Relaxed structures: HfZrAsP

In HfZrAsP, every As atom was replaced by Si, Ge or Sb. Each began in the structure of HfZrAsP, and the atoms and the lattice relaxed within its symmetry.

HfZrAsP (R3m), relaxed in MS-B86bl (VASP):
{"group": "R3m", "cell": {"a": 3.696, "c": 19.278}, "sites": [["As", "3a", 0, 0, 0.5769], ["Hf", "3a", 0, 0, 0.9998], ["P", "3a", 0, 0, 0.4061], ["Zr", "3a", 0, 0, 0.8166]]}

HfZrAsP (R3m), relaxed in LAK (VASP):
{"group": "R3m", "cell": {"a": 3.736, "c": 19.433}, "sites": [["As", "3a", 0, 0, 0.5773], ["Hf", "3a", 0, 0, 0.9999], ["P", "3a", 0, 0, 0.4055], ["Zr", "3a", 0, 0, 0.8166]]}

HfZrSiP (R3m), relaxed in PBEsol (our DFT code):
{"group": "R3m", "cell": {"a": 3.609, "c": 19.622}, "sites": [["Hf", "3a", 0, 0, 0.9992], ["P", "3a", 0, 0, 0.4062], ["Si", "3a", 0, 0, 0.5764], ["Zr", "3a", 0, 0, 0.8175]]}

HfZrSiP (R3m), relaxed in MS-B86bl (VASP):
{"group": "R3m", "cell": {"a": 3.676, "c": 19.467}, "sites": [["Hf", "3a", 0, 0, 0.0014], ["P", "3a", 0, 0, 0.5944], ["Si", "3a", 0, 0, 0.4235], ["Zr", "3a", 0, 0, 0.1814]]}

HfZrSiP (R3m), relaxed in LAK (VASP):
{"group": "R3m", "cell": {"a": 3.757, "c": 19.223}, "sites": [["Hf", "3a", 0, 0, 0.9973], ["P", "3a", 0, 0, 0.405], ["Si", "3a", 0, 0, 0.5762], ["Zr", "3a", 0, 0, 0.8207]]}

HfZrGeP (R3m), relaxed in PBEsol (our DFT code):
{"group": "R3m", "cell": {"a": 3.62, "c": 19.83}, "sites": [["Ge", "3a", 0, 0, 0.4235], ["Hf", "3a", 0, 0, 0.9993], ["P", "3a", 0, 0, 0.5938], ["Zr", "3a", 0, 0, 0.1842]]}

HfZrGeP (R3m), relaxed in MS-B86bl (VASP):
{"group": "R3m", "cell": {"a": 3.654, "c": 19.884}, "sites": [["Ge", "3a", 0, 0, 0.4233], ["Hf", "3a", 0, 0, 0.9995], ["P", "3a", 0, 0, 0.5942], ["Zr", "3a", 0, 0, 0.1838]]}

HfZrGeP (R3m), relaxed in LAK (VASP):
{"group": "R3m", "cell": {"a": 3.775, "c": 19.388}, "sites": [["Ge", "3a", 0, 0, 0.4236], ["Hf", "3a", 0, 0, 0.0009], ["P", "3a", 0, 0, 0.5952], ["Zr", "3a", 0, 0, 0.181]]}

HfZrSbP (R3m), relaxed in PBEsol (our DFT code):
{"group": "R3m", "cell": {"a": 3.75, "c": 20.031}, "sites": [["Hf", "3a", 0, 0, 0.0064], ["P", "3a", 0, 0, 0.4064], ["Sb", "3a", 0, 0, 0.5762], ["Zr", "3a", 0, 0, 0.8103]]}

HfZrSbP (R3m), relaxed in MS-B86bl (VASP):
{"group": "R3m", "cell": {"a": 3.774, "c": 20.157}, "sites": [["Hf", "3a", 0, 0, 0.9936], ["P", "3a", 0, 0, 0.594], ["Sb", "3a", 0, 0, 0.4236], ["Zr", "3a", 0, 0, 0.1895]]}

HfZrSbP (R3m), relaxed in LAK (VASP):
{"group": "R3m", "cell": {"a": 3.825, "c": 20.336}, "sites": [["Hf", "3a", 0, 0, 0.0068], ["P", "3a", 0, 0, 0.4054], ["Sb", "3a", 0, 0, 0.5767], ["Zr", "3a", 0, 0, 0.8104]]}

HfZrSiP (R3m), held on the lattice of HfZrAsP, relaxed in r2SCAN (our DFT code):
{"group": "R3m", "cell": {"a": 3.704, "c": 19.303}, "sites": [["Hf", "3a", 0, 0, 0.0023], ["P", "3a", 0, 0, 0.5945], ["Si", "3a", 0, 0, 0.4237], ["Zr", "3a", 0, 0, 0.1801]]}

HfZrSiP (R3m), held on the lattice of HfZrAsP, relaxed in PBEsol (our DFT code):
{"group": "R3m", "cell": {"a": 3.666, "c": 19.168}, "sites": [["Hf", "3a", 0, 0, 0.9989], ["P", "3a", 0, 0, 0.4059], ["Si", "3a", 0, 0, 0.5762], ["Zr", "3a", 0, 0, 0.8183]]}

HfZrSiP (R3m), held on the lattice of HfZrAsP, relaxed in MS-B86bl (VASP):
{"group": "R3m", "cell": {"a": 3.696, "c": 19.279}, "sites": [["Hf", "3a", 0, 0, 0.9984], ["P", "3a", 0, 0, 0.4055], ["Si", "3a", 0, 0, 0.5764], ["Zr", "3a", 0, 0, 0.819]]}

HfZrSiP (R3m), held on the lattice of HfZrAsP, relaxed in LAK (VASP):
{"group": "R3m", "cell": {"a": 3.736, "c": 19.431}, "sites": [["Hf", "3a", 0, 0, 0.9972], ["P", "3a", 0, 0, 0.4051], ["Si", "3a", 0, 0, 0.5763], ["Zr", "3a", 0, 0, 0.8207]]}
